Relaxed structures: TiVSi4

In TiVSi4, a fraction x of the Ti atoms was replaced by Hf. Every composition used one cell of 12 atoms with 2 of these sites, and the atoms and the lattice relaxed.

TiVSi4 (Pm), relaxed in PBE:
{"group": "Pm", "cell": {"a": 3.483, "b": 3.57, "c": 6.848, "beta": 104.73}, "sites": [["Si", "1a", 0.4371, 0, 0.8742], ["Si", "1a", 0.7536, 0, 0.5073], ["Si", "1b", 0.2518, 0.5, 0.5035], ["Si", "1b", 0.558, 0.5, 0.116], ["Ti", "1a", 0.1043, 0, 0.2084], ["V", "1b", 0.8953, 0.5, 0.7907]]}

HfVSi4 (Pm), relaxed in PBE:
{"group": "Pm", "cell": {"a": 3.563, "b": 3.604, "c": 7.134, "beta": 104.46}, "sites": [["Hf", "1a", 0.107, 0, 0.2137], ["Si", "1a", 0.4313, 0, 0.8626], ["Si", "1a", 0.7604, 0, 0.5208], ["Si", "1b", 0.259, 0.5, 0.5179], ["Si", "1b", 0.5462, 0.5, 0.0924], ["V", "1b", 0.8962, 0.5, 0.7925]]}
